Relaxed structures: Sc6Se5S

Films of Sc6Se5S with (010) faces were cut to different thicknesses. Each has the bulk's composition, and bare surfaces. Indices refer to the conventional cell of the ordered crystal (C2/m). On the cubic axes of the simpler crystal in which S and Se aren't told apart, (010) is of the type {110}. The in-plane lattice was held at the bulk's, and all atoms relaxed.

Sc6Se5S (C2/m), relaxed in r2SCAN+D3(BJ):
{"group": "C2/m", "cell": {"a": 6.614, "b": 11.456, "c": 6.601, "beta": 109.28}, "sites": [["S", "2d", 0, 0.5, 0.5], ["Sc", "4i", 0.2242, 0.5, 0.2671], ["Sc", "8j", 0.2268, 0.3489, 0.7295], ["Se", "2a", 0, 0, 0], ["Se", "4g", 0, 0.327, 0], ["Se", "4h", 0, 0.1657, 0.5]]}

The (010) surface of Sc6Se5S (C2/m), 5.7 Å film, relaxed in r2SCAN:
12
Lattice="6.6443 -0.002 0 -2.1967 6.2842 0 0 0 16.9616" pbc="T T F"
Se 0 0 6.483
Se 2.224 3.141 6.484
Sc 4.373 1.482 6.869
Sc 0.075 4.8 6.869
S 3.322 -0.001 8.481
Sc 1.221 1.493 8.481
Se -1.098 3.142 8.481
Sc 3.227 4.789 8.481
Sc 4.373 1.482 10.092
Sc 0.075 4.8 10.092
Se 0 0 10.478
Se 2.224 3.141 10.478

The (010) surface of Sc6Se5S (C2/m), 5.7 Å film, relaxed in PBEsol:
12
Lattice="6.5605 0 0 -2.1672 6.2066 0 0 0 16.9616" pbc="T T F"
Se 0 0 6.489
Se 2.197 3.103 6.49
Sc 4.318 1.466 6.874
Sc 0.075 4.741 6.874
S 3.28 0 8.481
Sc 1.196 1.482 8.481
Se -1.084 3.103 8.481
Sc 3.197 4.725 8.481
Sc 4.318 1.466 10.088
Sc 0.075 4.741 10.088
Se 0 0 10.472
Se 2.197 3.103 10.472

The (010) surface of Sc6Se5S (C2/m), 5.7 Å film, relaxed in r2SCAN+D3(BJ):
12
Lattice="6.601 -0.0022 0 -2.1826 6.244 0 0 0 16.9616" pbc="T T F"
Se 0 0 6.476
Se 2.209 3.121 6.476
Sc 4.343 1.471 6.862
Sc 0.076 4.771 6.862
S 3.3 -0.001 8.481
Sc 1.208 1.487 8.481
Se -1.091 3.122 8.481
Sc 3.21 4.755 8.481
Sc 4.343 1.471 10.099
Sc 0.076 4.771 10.099
Se 0 0 10.486
Se 2.209 3.121 10.485

The (010) surface of Sc6Se5S (C2/m), 11.4 Å film, relaxed in r2SCAN:
24
Lattice="6.6443 -0.002 0 -2.1967 6.2842 0 0 0 22.6529" pbc="T T F"
Se 0 0 6.407
Se 2.224 3.141 6.415
Sc 4.331 1.434 6.865
Sc 0.116 4.849 6.865
Sc 1.274 1.439 8.33
Sc 3.173 4.843 8.33
S 3.322 -0.001 8.535
Se -1.098 3.142 8.456
Sc 4.366 1.441 10.241
Sc 0.081 4.841 10.241
Se 2.224 3.141 10.33
Se 0 0 10.393
Se 3.322 -0.001 12.323
Se -1.098 3.142 12.26
Sc 1.18 1.699 12.411
Sc 3.268 4.583 12.411
S 2.224 3.141 14.117
Se 0 0 14.197
Sc 4.272 1.701 14.323
Sc 0.176 4.582 14.323
Sc 1.215 1.707 15.788
Sc 3.233 4.576 15.788
Se 3.322 -0.001 16.238
Se -1.098 3.142 16.246

The (010) surface of Sc6Se5S (C2/m), 11.4 Å film, relaxed in PBEsol:
24
Lattice="6.5605 0 0 -2.1672 6.2066 0 0 0 22.6529" pbc="T T F"
Se 0 0 6.448
Se 2.197 3.103 6.461
Sc 4.29 1.432 6.911
Sc 0.103 4.774 6.911
Sc 1.229 1.439 8.377
Sc 3.164 4.767 8.377
Se -1.084 3.103 8.501
S 3.28 0 8.562
Sc 4.315 1.437 10.265
Se 2.197 3.103 10.339
Sc 0.078 4.769 10.265
Se 0 0 10.412
Se -1.084 3.103 12.241
Se 3.28 0 12.314
Sc 1.162 1.666 12.388
Sc 3.232 4.541 12.388
S 2.197 3.103 14.091
Se 0 0 14.152
Sc 4.248 1.664 14.276
Sc 0.146 4.542 14.276
Sc 1.187 1.671 15.742
Sc 3.206 4.535 15.742
Se 3.28 0 16.192
Se -1.084 3.103 16.205

The (010) surface of Sc6Se5S (C2/m), 11.4 Å film, relaxed in r2SCAN+D3(BJ):
24
Lattice="6.601 -0.0022 0 -2.1826 6.244 0 0 0 22.6529" pbc="T T F"
Se 0 0 6.413
Se 2.209 3.121 6.423
Sc 4.306 1.427 6.874
Sc 0.112 4.814 6.874
Sc 1.255 1.437 8.345
Sc 3.163 4.805 8.345
S 3.3 -0.001 8.546
Se -1.091 3.122 8.471
Sc 4.339 1.436 10.252
Se 2.209 3.121 10.333
Sc 0.079 4.806 10.252
Se 0 0 10.4
Se 3.3 -0.001 12.32
Se -1.091 3.122 12.253
Sc 1.171 1.684 12.401
Sc 3.248 4.558 12.401
S 2.209 3.121 14.107
Se 0 0 14.182
Sc 4.255 1.683 14.307
Sc 0.164 4.559 14.307
Sc 1.203 1.692 15.779
Sc 3.215 4.549 15.779
Se 3.3 -0.001 16.23
Se -1.091 3.122 16.239

The (010) surface of Sc6Se5S (C2/m), 17.1 Å film, relaxed in r2SCAN:
36
Lattice="6.6443 -0.002 0 -2.1967 6.2842 0 0 0 28.3442" pbc="T T F"
Se 0 0 6.373
Se 2.224 3.141 6.379
Sc 4.332 1.436 6.821
Sc 0.116 4.846 6.821
Sc 1.274 1.441 8.299
Sc 3.174 4.841 8.299
Se -1.098 3.142 8.41
S 3.322 -0.001 8.485
Sc 4.368 1.439 10.188
Sc 0.079 4.843 10.188
Se 2.224 3.141 10.306
Se 0 0 10.37
Se -1.098 3.142 12.194
Se 3.322 -0.001 12.267
Sc 1.199 1.719 12.432
Sc 3.249 4.563 12.432
Se 0 0 14.172
Sc 4.255 1.739 14.172
S 2.224 3.141 14.172
Sc 0.193 4.544 14.172
Sc 1.199 1.719 15.912
Sc 3.249 4.563 15.912
Se 3.322 -0.001 16.077
Se -1.098 3.142 16.15
Se 0 0 17.974
Se 2.224 3.141 18.038
Sc 4.368 1.439 18.156
Sc 0.079 4.843 18.156
S 3.322 -0.001 19.859
Se -1.098 3.142 19.935
Sc 1.274 1.441 20.045
Sc 3.174 4.841 20.045
Sc 4.332 1.436 21.523
Sc 0.116 4.846 21.523
Se 0 0 21.971
Se 2.224 3.141 21.965

The (010) surface of Sc6Se5S (C2/m), 17.1 Å film, relaxed in PBEsol:
36
Lattice="6.5605 0 0 -2.1672 6.2066 0 0 0 28.3442" pbc="T T F"
Se 0 0 6.455
Se 2.197 3.103 6.463
Sc 4.29 1.436 6.906
Sc 0.103 4.77 6.906
Sc 1.231 1.44 8.385
Sc 3.163 4.767 8.385
S 3.28 0 8.548
Se -1.084 3.103 8.494
Sc 4.314 1.433 10.25
Sc 0.079 4.773 10.25
Se 0 0 10.435
Se 2.197 3.103 10.35
Se -1.084 3.103 12.207
Se 3.28 0 12.297
Sc 1.183 1.689 12.438
Sc 3.211 4.517 12.438
Se 0 0 14.172
Sc 4.225 1.709 14.172
S 2.197 3.103 14.172
Sc 0.168 4.497 14.172
Sc 1.183 1.689 15.906
Sc 3.211 4.517 15.906
Se 3.28 0 16.048
Se -1.084 3.103 16.137
Se 0 0 17.91
Se 2.197 3.103 17.994
Sc 4.314 1.433 18.094
Sc 0.079 4.773 18.094
S 3.28 0 19.796
Se -1.084 3.103 19.85
Sc 1.231 1.44 19.959
Sc 3.163 4.767 19.959
Sc 4.29 1.436 21.438
Sc 0.103 4.77 21.438
Se 0 0 21.889
Se 2.197 3.103 21.882

The (010) surface of Sc6Se5S (C2/m), 17.1 Å film, relaxed in r2SCAN+D3(BJ):
36
Lattice="6.601 -0.0022 0 -2.1826 6.244 0 0 0 28.3442" pbc="T T F"
Se 0 0 6.4
Se 2.209 3.121 6.406
Sc 4.307 1.431 6.849
Sc 0.111 4.811 6.849
Sc 1.255 1.438 8.335
Sc 3.163 4.804 8.335
Se -1.091 3.122 8.444
S 3.3 -0.001 8.514
Sc 4.34 1.434 10.217
Sc 0.078 4.808 10.217
Se 2.209 3.121 10.327
Se 0 0 10.399
Se -1.091 3.122 12.201
Se 3.3 -0.001 12.281
Sc 1.19 1.704 12.436
Sc 3.229 4.538 12.436
Se 0 0 14.172
Sc 4.236 1.723 14.172
S 2.209 3.121 14.172
Sc 0.183 4.519 14.172
Sc 1.19 1.704 15.908
Sc 3.229 4.538 15.908
Se 3.3 -0.001 16.064
Se -1.091 3.122 16.143
Se 0 0 17.945
Se 2.209 3.121 18.017
Sc 4.34 1.434 18.127
Sc 0.078 4.808 18.127
S 3.3 -0.001 19.83
Se -1.091 3.122 19.9
Sc 1.255 1.438 20.009
Sc 3.163 4.804 20.009
Sc 4.307 1.431 21.495
Sc 0.111 4.811 21.495
Se 0 0 21.944
Se 2.209 3.121 21.938
